Relaxed structures: Fe2CoNi

Films of Fe2CoNi with (110) faces were cut to different thicknesses. Each has the bulk's composition, and bare surfaces. The in-plane lattice was held at the bulk's, and all atoms relaxed.

Fe2CoNi (P4/mmm), spin-polarized, relaxed in PBEsol (GPAW):
{"group": "P4/mmm", "cell": {"a": 2.875, "c": 5.368}, "sites": [["Co", "1d", 0.5, 0.5, 0.5], ["Fe", "2g", 0, 0, 0.2504], ["Ni", "1c", 0.5, 0.5, 0]]}

The (110) surface of Fe2CoNi (P4/mmm), 4.1 Å film, spin-polarized, relaxed in PBEsol (GPAW):
8
Lattice="5.3669 0 0 0 4.0658 0 0 0 15.0329" pbc="T T F"
Fe 1.368 2.033 6.421
Fe 3.999 2.033 6.421
Ni 0 0 6.664
Co 2.683 0 6.665
Ni 0 2.033 8.369
Co 2.683 2.033 8.368
Fe 1.368 0 8.611
Fe 3.999 0 8.611

The (110) surface of Fe2CoNi (P4/mmm), 6.1 Å film, spin-polarized, relaxed in PBEsol (GPAW):
12
Lattice="5.3669 0 0 0 4.0658 0 0 0 17.0658" pbc="T T F"
Fe 1.372 2.033 6.458
Fe 3.995 2.033 6.458
Ni 0 0 6.592
Co 2.683 0 6.617
Fe 1.35 0 8.533
Fe 4.017 0 8.533
Ni 0 2.033 8.533
Co 2.683 2.033 8.533
Co 2.683 0 10.449
Ni 0 0 10.474
Fe 1.372 2.033 10.608
Fe 3.995 2.033 10.608

The (110) surface of Fe2CoNi (P4/mmm), 8.1 Å film, spin-polarized, relaxed in PBEsol (GPAW):
16
Lattice="5.3669 0 0 0 4.0658 0 0 0 19.0987" pbc="T T F"
Fe 1.384 2.033 6.39
Fe 3.983 2.033 6.39
Ni 0 0 6.631
Co 2.683 0 6.685
Ni 0 2.033 8.337
Co 2.683 2.033 8.474
Fe 1.322 0 8.617
Fe 4.045 0 8.617
Fe 1.322 2.033 10.482
Fe 4.045 2.033 10.482
Co 2.683 0 10.625
Ni 0 0 10.762
Co 2.683 2.033 12.414
Ni 0 2.033 12.468
Fe 1.384 0 12.709
Fe 3.983 0 12.709
